Relaxed structures: Sb4S3Se3

A uniaxial stress strained Sb4S3Se3 along [001]. Positive strain is tensile. Indices refer to the conventional cell of the ordered crystal (Pmc21). The atoms and the rest of the lattice relaxed, so that the only stress is the imposed one.

Sb4S3Se3 (Pmc21), +1.2% uniaxial strain along [001], relaxed in PBE+D3(BJ) (VASP):
{"group": "Pmc2_1", "cell": {"a": 3.909, "b": 11.085, "c": 11.464}, "sites": [["S", "2a", 0, 0.0526, 0.7879], ["S", "2a", 0, 0.2993, 0.6218], ["S", "2b", 0.5, 0.1931, 0.373], ["Sb", "2a", 0, 0.0792, 0.4736], ["Sb", "2a", 0, 0.2911, 0.1565], ["Sb", "2b", 0.5, 0.2072, 0.845], ["Sb", "2b", 0.5, 0.4103, 0.5205], ["Se", "2a", 0, 0.383, 0.9437], ["Se", "2b", 0.5, 0.1147, 0.0572], ["Se", "2b", 0.5, 0.4561, 0.2208]]}

Sb4S3Se3 (Pmc21), +2.4% uniaxial strain along [001], relaxed in PBE+D3(BJ) (VASP):
{"group": "Pmc2_1", "cell": {"a": 3.903, "b": 11.057, "c": 11.6}, "sites": [["S", "2a", 0, 0.0528, 0.7887], ["S", "2a", 0, 0.298, 0.622], ["S", "2b", 0.5, 0.1943, 0.3724], ["Sb", "2a", 0, 0.0799, 0.4718], ["Sb", "2a", 0, 0.2909, 0.1553], ["Sb", "2b", 0.5, 0.2074, 0.8463], ["Sb", "2b", 0.5, 0.4103, 0.5223], ["Se", "2a", 0, 0.3836, 0.9451], ["Se", "2b", 0.5, 0.1143, 0.0559], ["Se", "2b", 0.5, 0.4561, 0.2201]]}

Sb4S3Se3 (Pmc21), +3.6% uniaxial strain along [001], relaxed in PBE+D3(BJ) (VASP):
{"group": "Pmc2_1", "cell": {"a": 3.898, "b": 11.029, "c": 11.736}, "sites": [["S", "2a", 0, 0.0531, 0.7896], ["S", "2a", 0, 0.2966, 0.6221], ["S", "2b", 0.5, 0.1956, 0.372], ["Sb", "2a", 0, 0.0806, 0.4701], ["Sb", "2a", 0, 0.2907, 0.1541], ["Sb", "2b", 0.5, 0.2078, 0.8476], ["Sb", "2b", 0.5, 0.41, 0.5241], ["Se", "2a", 0, 0.3842, 0.9466], ["Se", "2b", 0.5, 0.1138, 0.0546], ["Se", "2b", 0.5, 0.4562, 0.2194]]}

Sb4S3Se3 (Pmc21), +3.6% uniaxial strain along [001], other dimensions held, relaxed in PBE+D3(BJ) (VASP):
{"group": "Pmc2_1", "cell": {"a": 3.916, "b": 11.115, "c": 11.736}, "sites": [["S", "2a", 0, 0.0539, 0.7906], ["S", "2a", 0, 0.2979, 0.6215], ["S", "2b", 0.5, 0.1945, 0.3728], ["Sb", "2a", 0, 0.0802, 0.4696], ["Sb", "2a", 0, 0.2907, 0.1531], ["Sb", "2b", 0.5, 0.2076, 0.8486], ["Sb", "2b", 0.5, 0.4101, 0.5245], ["Se", "2a", 0, 0.3833, 0.9458], ["Se", "2b", 0.5, 0.1143, 0.0552], ["Se", "2b", 0.5, 0.455, 0.2184]]}
